Cubic LaSnScTiO6 from first principles

LaSnScTiO6 was derived from LaPbAlTiO6 (F-43m) by replacing Pb by Sn, then replacing Al by Sc.

Structure relaxed by PBE in the program VASP. Relaxed separately: the machine-learned potential SevenNet-0 and r2SCAN (VASP).

Computing times, on virtual CPUs of a shared server
Method | k-points | Work | Runs | Total CPU time
PBE (VASP) | 7×7×7 | 4 cells of 10 atoms, relaxed | 32 | 47 min
r2SCAN (VASP) | 7×7×7 | 4 cells of 10 atoms, relaxed | 32 | 69 min
SevenNet-0 | n/a | 4 cells of 10 atoms, relaxed, some with phonons | 43 | 1.2 min
This crystal was computed as one of a series. A total includes any relaxation, mostly from another method's geometry, and further runs for band edges, spin states, other properties or references, whose cells and meshes can differ.

A machine-learned potential finds that this structure, once disturbed, distorts and gains at least 87 meV per atom.

The crystal is cubic, F-43m (No. 216), with a = 8.027 Å. Its sites are O 24g (0.007, 1/4, 3/4); Sc 4c (1/4, 1/4, 1/4); Ti 4d (1/4, 1/4, 3/4); La 4b (0, 0, 1/2); Sn 4a (0, 0, 0). Sc has 6 O at 2.06 Å; Ti has 6 O at 1.95 Å.

Property | PBE | SevenNet-0 | r2SCAN
Band gap (eV) | 2.35 | n/a | 2.71
Formation energy (eV/atom) | −2.821 | −2.850 | −3.092
Volume per atom (Å³) | 12.93 | 12.92 | 12.71
Harmonic-mean electron mass (m_e) | n/a | n/a | 0.947
Harmonic-mean hole mass (m_e) | 0.91 | n/a | n/a

In PBE the gap is indirect; the valence edge is mainly O p and Sn s; the conduction edge is mainly Ti d and La f.

At 0 K, SevenNet-0 finds it unstable, with imaginary vibration at the zone centre (down to 223i cm⁻¹).